Relaxed structures: Ga2SeS

In Ga2SeS, every Ga atom was replaced by Al or In. Each began in the structure of Ga2SeS, and the atoms and the lattice relaxed within its symmetry.

Ga2SeS (P-6m2), relaxed in PBE+D3(BJ) (GPAW):
{"group": "P-6m2", "cell": {"a": 3.696, "c": 15.67}, "sites": [["Ga", "2h", "1/3", "2/3", 0.4216], ["Ga", "2i", "2/3", "1/3", 0.0781], ["S", "2g", 0, 0, 0.3542], ["Se", "2h", "1/3", "2/3", 0.1562]]}

In2SeS (P-6m2), relaxed in PBE+D3(BJ) (GPAW) (doubtful):
{"group": "P-6m2", "cell": {"a": 3.95, "c": 16.285}, "sites": [["In", "2h", "1/3", "2/3", 0.4143], ["In", "2i", "2/3", "1/3", 0.0853], ["S", "2g", 0, 0, 0.3444], ["Se", "2h", "1/3", "2/3", 0.1665]]}

Al2SeS (P-6m2), held on the lattice of Ga2SeS, relaxed in PBE+D3(BJ) (GPAW):
{"group": "P-6m2", "cell": {"a": 3.696, "c": 15.671}, "sites": [["Al", "2h", "1/3", "2/3", 0.4182], ["Al", "2i", "2/3", "1/3", 0.0816], ["S", "2g", 0, 0, 0.3547], ["Se", "2h", "1/3", "2/3", 0.1574]]}
